Crystal record: Hf4SiC (Imma)

Hf4SiC was derived from Ti4SiC (Imma; itself made from Ti2C by substitution) by replacing Ti by Hf.

We optimised the atoms and lattice with plane-wave PBEsol in GPAW, keeping the symmetry. We then ran r2SCAN (VASP) on the result. For comparison we relaxed it with the machine-learned potential PET-OMAD-S.

Computing times, on virtual CPUs of a shared server
Method | k-points | One run
PBEsol (GPAW) | 8×8×8 | 21 min on 8 CPUs
r2SCAN (VASP) | 8×8×8 | not given
PET-OMAD-S | n/a | under 1 s on 1 CPU
One run is the wall time to compute the 12-atom cell from scratch, at fixed geometry with those k-points, plus any analysis of its bands, orbitals and charges, which differs between methods.

A machine-learned potential finds that this structure, once disturbed, distorts and gains at least 25 meV per atom. The density of states is a broadened average over interpolated bands, and can be 20% or more from the value at the Fermi level itself. The formation energy's elemental references include diamond-cubic C.

The crystal is orthorhombic (Imma). Its primitive cell in fractional coordinates:
a, b, c = 6.836, 6.836, 6.836 Å; α, β, γ = 119.6°, 121.29°, 89.24°
C 0.5 0 0.5
C 0 0 0
Si 0.5 0 0
Si 0.5 0.5 0.5
Hf 0.7619 0.7833 0.5214
Hf 0.7909 0.766 0.0249
Hf 0.7619 0.2405 0.9786
Hf 0.7589 0.234 0.5249
Hf 0.2091 0.234 0.9751
Hf 0.2381 0.2167 0.4786
Hf 0.2381 0.7595 0.0214
Hf 0.2411 0.766 0.4751

Property | Method and value
Formation energy (eV/atom) | PBEsol gives −0.356, PET-OMAD-S gives −0.377
Volume per atom (Å³) | PBEsol gives 18.69, PET-OMAD-S gives 18.68
Bulk modulus (GPa) | PET-OMAD-S gives 99
Density of states within 0.4 eV of E_F (states/eV per atom) | PBEsol gives 0.59, r2SCAN gives 0.54

It has no band gap in PBEsol, and the states at the Fermi level are mainly Hf d.

At 0 K, PET-OMAD-S finds no imaginary vibration at the zone centre.